Relaxed structures: Cu2HgSiTe4

In Cu2HgSiTe4, one Cu atom in 8 was replaced by Zn, Ag or Cd. All runs used one cell of 32 atoms, in which the atoms and the lattice relaxed.

Zn substituting for Cu in Cu2HgSiTe4 (I-42m), 1 in 8, relaxed in r2SCAN:
{"group": "I-4", "cell": {"a": 8.814, "c": 23.449}, "sites": [["Cu", "2b", 0, 0, 0.5], ["Cu", "2c", 0, 0.5, 0.25], ["Cu", "2d", 0, 0.5, 0.75], ["Cu", "4e", 0, 0, 0.2507], ["Cu", "4f", 0, 0.5, 0.5019], ["Hg", "8g", 0.2404, 0.7496, 0.6281], ["Si", "8g", 0.2477, 0.2515, 0.6256], ["Te", "8g", 0.0185, 0.2565, 0.0599], ["Te", "8g", 0.0224, 0.7504, 0.8064], ["Te", "8g", 0.0228, 0.2492, 0.5569], ["Te", "8g", 0.0236, 0.7494, 0.307], ["Zn", "2a", 0, 0, 0]]}

Zn substituting for Cu in Cu2HgSiTe4 (I-42m), 1 in 8, relaxed in PBEsol:
{"group": "I-4", "cell": {"a": 8.722, "c": 23.321}, "sites": [["Cu", "2b", 0, 0, 0.5], ["Cu", "2c", 0, 0.5, 0.25], ["Cu", "2d", 0, 0.5, 0.75], ["Cu", "4e", 0, 0, 0.2506], ["Cu", "4f", 0, 0.5, 0.502], ["Hg", "8g", 0.242, 0.7493, 0.6275], ["Si", "8g", 0.2472, 0.2514, 0.6258], ["Te", "8g", 0.0172, 0.2574, 0.0595], ["Te", "8g", 0.0201, 0.7504, 0.8058], ["Te", "8g", 0.0205, 0.249, 0.5565], ["Te", "8g", 0.0211, 0.7495, 0.3063], ["Zn", "2a", 0, 0, 0]]}

Ag substituting for Cu in Cu2HgSiTe4 (I-42m), 1 in 8, relaxed in r2SCAN:
{"group": "I-4", "cell": {"a": 8.747, "c": 23.783}, "sites": [["Ag", "2a", 0, 0, 0], ["Cu", "2b", 0, 0, 0.5], ["Cu", "2c", 0, 0.5, 0.25], ["Cu", "2d", 0, 0.5, 0.75], ["Cu", "4e", 0, 0, 0.2475], ["Cu", "4f", 0, 0.5, 0.5015], ["Hg", "8g", 0.2461, 0.7516, 0.6264], ["Si", "8g", 0.2464, 0.7526, 0.3736], ["Te", "8g", 0.0207, 0.7529, 0.3054], ["Te", "8g", 0.0215, 0.2492, 0.5576], ["Te", "8g", 0.0218, 0.2631, 0.062], ["Te", "8g", 0.0218, 0.7485, 0.808]]}

Ag substituting for Cu in Cu2HgSiTe4 (I-42m), 1 in 8, relaxed in PBEsol:
{"group": "I-4", "cell": {"a": 8.673, "c": 23.565}, "sites": [["Ag", "2a", 0, 0, 0], ["Cu", "2b", 0, 0, 0.5], ["Cu", "2c", 0, 0.5, 0.25], ["Cu", "2d", 0, 0.5, 0.75], ["Cu", "4e", 0, 0, 0.2475], ["Cu", "4f", 0, 0.5, 0.5014], ["Hg", "8g", 0.2461, 0.7519, 0.6263], ["Si", "8g", 0.2468, 0.7526, 0.3737], ["Te", "8g", 0.0192, 0.7527, 0.3048], ["Te", "8g", 0.0198, 0.7485, 0.8074], ["Te", "8g", 0.0199, 0.2492, 0.5569], ["Te", "8g", 0.0199, 0.2626, 0.0612]]}

Cd substituting for Cu in Cu2HgSiTe4 (I-42m), 1 in 8, relaxed in r2SCAN:
{"group": "I-4", "cell": {"a": 8.857, "c": 23.523}, "sites": [["Cd", "2a", 0, 0, 0], ["Cu", "2b", 0, 0, 0.5], ["Cu", "2c", 0, 0.5, 0.25], ["Cu", "2d", 0, 0.5, 0.75], ["Cu", "4e", 0, 0, 0.2484], ["Cu", "4f", 0, 0.5, 0.5028], ["Hg", "8g", 0.2361, 0.7512, 0.6294], ["Si", "8g", 0.2458, 0.2484, 0.6266], ["Te", "8g", 0.0184, 0.2682, 0.0639], ["Te", "8g", 0.0232, 0.749, 0.807], ["Te", "8g", 0.0235, 0.752, 0.3052], ["Te", "8g", 0.0238, 0.2487, 0.5569]]}

Cd substituting for Cu in Cu2HgSiTe4 (I-42m), 1 in 8, relaxed in PBEsol:
{"group": "I-4", "cell": {"a": 8.764, "c": 23.387}, "sites": [["Cd", "2a", 0, 0, 0], ["Cu", "2b", 0, 0, 0.5], ["Cu", "2c", 0, 0.5, 0.25], ["Cu", "2d", 0, 0.5, 0.75], ["Cu", "4e", 0, 0, 0.2483], ["Cu", "4f", 0, 0.5, 0.503], ["Hg", "8g", 0.2379, 0.7511, 0.6288], ["Si", "8g", 0.2451, 0.2484, 0.6268], ["Te", "8g", 0.0171, 0.269, 0.0634], ["Te", "8g", 0.0207, 0.749, 0.8063], ["Te", "8g", 0.0211, 0.7519, 0.3045], ["Te", "8g", 0.0213, 0.2485, 0.5565]]}
